Relaxed structures: Ba2Zn4In3Sn

In Ba2Zn4In3Sn, one Zn atom in 12 (site 2 of 3) was replaced by Co, Cu or Ga. All runs used one cell of 30 atoms, in which the atoms and the lattice relaxed.

Ba2Zn4In3Sn (C222), relaxed in r2SCAN:
{"group": "C222", "cell": {"a": 6.639, "b": 6.647, "c": 11.571}, "sites": [["Ba", "4k", 0.25, 0.25, 0.2451], ["In", "2c", 0, 0.5, 0.5], ["In", "4k", 0.25, 0.25, 0.8754], ["Sn", "2d", 0, 0, 0.5], ["Zn", "2a", 0, 0, 0], ["Zn", "2b", 0, 0.5, 0], ["Zn", "4k", 0.25, 0.25, 0.6393]]}

Ba2Zn4In3Sn (C222), relaxed in PBEsol:
{"group": "C222", "cell": {"a": 6.56, "b": 6.569, "c": 11.435}, "sites": [["Ba", "4k", 0.25, 0.25, 0.245], ["In", "2c", 0, 0.5, 0.5], ["In", "4k", 0.25, 0.25, 0.8748], ["Sn", "2d", 0, 0, 0.5], ["Zn", "2a", 0, 0, 0], ["Zn", "2b", 0, 0.5, 0], ["Zn", "4k", 0.25, 0.25, 0.6399]]}

Ba2Zn4In3Sn (C222), relaxed in HSE06:
{"group": "C222", "cell": {"a": 6.658, "b": 6.671, "c": 11.708}, "sites": [["Ba", "4k", 0.25, 0.25, 0.2458], ["In", "2c", 0, 0.5, 0.5], ["In", "4k", 0.25, 0.25, 0.8742], ["Sn", "2d", 0, 0, 0.5], ["Zn", "2a", 0, 0, 0], ["Zn", "2b", 0, 0.5, 0], ["Zn", "4k", 0.25, 0.25, 0.6401]]}

Co substituting for Zn (site 2 of 3) in Ba2Zn4In3Sn (C222), 1 in 12, spin-polarized, relaxed in r2SCAN:
{"group": "C222", "cell": {"a": 6.616, "b": 19.99, "c": 11.538}, "sites": [["Ba", "4k", 0.25, 0.25, 0.7574], ["Ba", "8l", 0.2471, 0.0843, 0.2443], ["Co", "2b", 0, 0.5, 0], ["In", "2c", 0, 0.5, 0.5], ["In", "4h", 0, 0.1664, 0.5], ["In", "4k", 0.25, 0.25, 0.1222], ["In", "8l", 0.2426, 0.4193, 0.8781], ["Sn", "2d", 0, 0, 0.5], ["Sn", "4h", 0, 0.3333, 0.5], ["Zn", "2a", 0, 0, 0], ["Zn", "4g", 0, 0.1653, 0], ["Zn", "4g", 0, 0.3349, 0], ["Zn", "4k", 0.25, 0.25, 0.3597], ["Zn", "8l", 0.2484, 0.417, 0.64]]}

Co substituting for Zn (site 2 of 3) in Ba2Zn4In3Sn (C222), 1 in 12, spin-polarized, relaxed in PBEsol:
{"group": "C222", "cell": {"a": 6.523, "b": 19.732, "c": 11.39}, "sites": [["Ba", "4k", 0.25, 0.25, 0.7605], ["Ba", "8l", 0.2464, 0.0848, 0.2454], ["Co", "2b", 0, 0.5, 0], ["In", "2c", 0, 0.5, 0.5], ["In", "4h", 0, 0.1673, 0.5], ["In", "4k", 0.25, 0.25, 0.1179], ["In", "8l", 0.2373, 0.4224, 0.8764], ["Sn", "2d", 0, 0, 0.5], ["Sn", "4h", 0, 0.3325, 0.5], ["Zn", "2a", 0, 0, 0], ["Zn", "4g", 0, 0.161, 0], ["Zn", "4g", 0, 0.3382, 0], ["Zn", "4k", 0.25, 0.25, 0.3561], ["Zn", "8l", 0.249, 0.4166, 0.6398]]}

Co substituting for Zn (site 2 of 3) in Ba2Zn4In3Sn (C222), 1 in 12, spin-polarized, relaxed in HSE06:
{"group": "C222", "cell": {"a": 6.65, "b": 20.071, "c": 11.664}, "sites": [["Ba", "4k", 0.25, 0.25, 0.7552], ["Ba", "8l", 0.2472, 0.0841, 0.2446], ["Co", "2b", 0, 0.5, 0], ["In", "2c", 0, 0.5, 0.5], ["In", "4h", 0, 0.166, 0.5], ["In", "4k", 0.25, 0.25, 0.1254], ["In", "8l", 0.2435, 0.4184, 0.8777], ["Sn", "2d", 0, 0, 0.5], ["Sn", "4h", 0, 0.3337, 0.5], ["Zn", "2a", 0, 0, 0], ["Zn", "4g", 0, 0.1669, 0], ["Zn", "4g", 0, 0.3334, 0], ["Zn", "4k", 0.25, 0.25, 0.3601], ["Zn", "8l", 0.2484, 0.4172, 0.6414]]}

Cu substituting for Zn (site 2 of 3) in Ba2Zn4In3Sn (C222), 1 in 12, relaxed in r2SCAN:
{"group": "C222", "cell": {"a": 6.623, "b": 19.957, "c": 11.536}, "sites": [["Ba", "4k", 0.25, 0.25, 0.7555], ["Ba", "8l", 0.248, 0.0837, 0.2438], ["Cu", "2b", 0, 0.5, 0], ["In", "2c", 0, 0.5, 0.5], ["In", "4h", 0, 0.166, 0.5], ["In", "4k", 0.25, 0.25, 0.1252], ["In", "8l", 0.2434, 0.4183, 0.8798], ["Sn", "2d", 0, 0, 0.5], ["Sn", "4h", 0, 0.3336, 0.5], ["Zn", "2a", 0, 0, 0], ["Zn", "4g", 0, 0.1671, 0], ["Zn", "4g", 0, 0.3324, 0], ["Zn", "4k", 0.25, 0.25, 0.3614], ["Zn", "8l", 0.2487, 0.417, 0.6409]]}

Cu substituting for Zn (site 2 of 3) in Ba2Zn4In3Sn (C222), 1 in 12, relaxed in PBEsol:
{"group": "C222", "cell": {"a": 6.544, "b": 19.72, "c": 11.404}, "sites": [["Ba", "4k", 0.25, 0.25, 0.7556], ["Ba", "8l", 0.248, 0.0837, 0.2438], ["Cu", "2b", 0, 0.5, 0], ["In", "2c", 0, 0.5, 0.5], ["In", "4h", 0, 0.1661, 0.5], ["In", "4k", 0.25, 0.25, 0.1256], ["In", "8l", 0.2431, 0.4184, 0.8788], ["Sn", "2d", 0, 0, 0.5], ["Sn", "4h", 0, 0.3337, 0.5], ["Zn", "2a", 0, 0, 0], ["Zn", "4g", 0, 0.1667, 0], ["Zn", "4g", 0, 0.3325, 0], ["Zn", "4k", 0.25, 0.25, 0.3606], ["Zn", "8l", 0.249, 0.4169, 0.6417]]}

Cu substituting for Zn (site 2 of 3) in Ba2Zn4In3Sn (C222), 1 in 12, relaxed in HSE06:
{"group": "C222", "cell": {"a": 6.643, "b": 20.035, "c": 11.675}, "sites": [["Ba", "4k", 0.25, 0.25, 0.7543], ["Ba", "8l", 0.2478, 0.0837, 0.2444], ["Cu", "2b", 0, 0.5, 0], ["In", "2c", 0, 0.5, 0.5], ["In", "4h", 0, 0.1657, 0.5], ["In", "4k", 0.25, 0.25, 0.1273], ["In", "8l", 0.2434, 0.4179, 0.8791], ["Sn", "2d", 0, 0, 0.5], ["Sn", "4h", 0, 0.3338, 0.5], ["Zn", "2a", 0, 0, 0], ["Zn", "4g", 0, 0.1679, 0], ["Zn", "4g", 0, 0.3318, 0], ["Zn", "4k", 0.25, 0.25, 0.361], ["Zn", "8l", 0.2485, 0.4171, 0.6422]]}

Ga substituting for Zn (site 2 of 3) in Ba2Zn4In3Sn (C222), 1 in 12, relaxed in r2SCAN:
{"group": "C222", "cell": {"a": 6.645, "b": 19.968, "c": 11.553}, "sites": [["Ba", "4k", 0.25, 0.25, 0.7525], ["Ba", "8l", 0.2489, 0.4171, 0.2439], ["Ga", "2b", 0, 0.5, 0], ["In", "2c", 0, 0.5, 0.5], ["In", "4h", 0, 0.1659, 0.5], ["In", "4k", 0.25, 0.25, 0.1287], ["In", "8l", 0.2477, 0.0847, 0.875], ["Sn", "2d", 0, 0, 0.5], ["Sn", "4h", 0, 0.3338, 0.5], ["Zn", "2a", 0, 0, 0], ["Zn", "4g", 0, 0.1692, 0], ["Zn", "4g", 0, 0.3302, 0], ["Zn", "4k", 0.25, 0.25, 0.3631], ["Zn", "8l", 0.2498, 0.4169, 0.6389]]}

Ga substituting for Zn (site 2 of 3) in Ba2Zn4In3Sn (C222), 1 in 12, relaxed in PBEsol:
{"group": "C222", "cell": {"a": 6.568, "b": 19.738, "c": 11.418}, "sites": [["Ba", "4k", 0.25, 0.25, 0.7528], ["Ba", "8l", 0.2488, 0.4172, 0.2442], ["Ga", "2b", 0, 0.5, 0], ["In", "2c", 0, 0.5, 0.5], ["In", "4h", 0, 0.1661, 0.5], ["In", "4k", 0.25, 0.25, 0.1287], ["In", "8l", 0.2472, 0.0848, 0.8741], ["Sn", "2d", 0, 0, 0.5], ["Sn", "4h", 0, 0.3337, 0.5], ["Zn", "2a", 0, 0, 0], ["Zn", "4g", 0, 0.1688, 0], ["Zn", "4g", 0, 0.3309, 0], ["Zn", "4k", 0.25, 0.25, 0.3623], ["Zn", "8l", 0.2498, 0.4169, 0.6392]]}

Ga substituting for Zn (site 2 of 3) in Ba2Zn4In3Sn (C222), 1 in 12, relaxed in HSE06:
{"group": "C222", "cell": {"a": 6.66, "b": 20.021, "c": 11.691}, "sites": [["Ba", "4k", 0.25, 0.25, 0.7516], ["Ba", "8l", 0.2491, 0.4171, 0.2445], ["Ga", "2b", 0, 0.5, 0], ["In", "2c", 0, 0.5, 0.5], ["In", "4h", 0, 0.1658, 0.5], ["In", "4k", 0.25, 0.25, 0.1301], ["In", "8l", 0.2485, 0.0844, 0.8741], ["Sn", "2d", 0, 0, 0.5], ["Sn", "4h", 0, 0.3339, 0.5], ["Zn", "2a", 0, 0, 0], ["Zn", "4g", 0, 0.1691, 0], ["Zn", "4g", 0, 0.3301, 0], ["Zn", "4k", 0.25, 0.25, 0.3623], ["Zn", "8l", 0.2499, 0.4169, 0.6399]]}
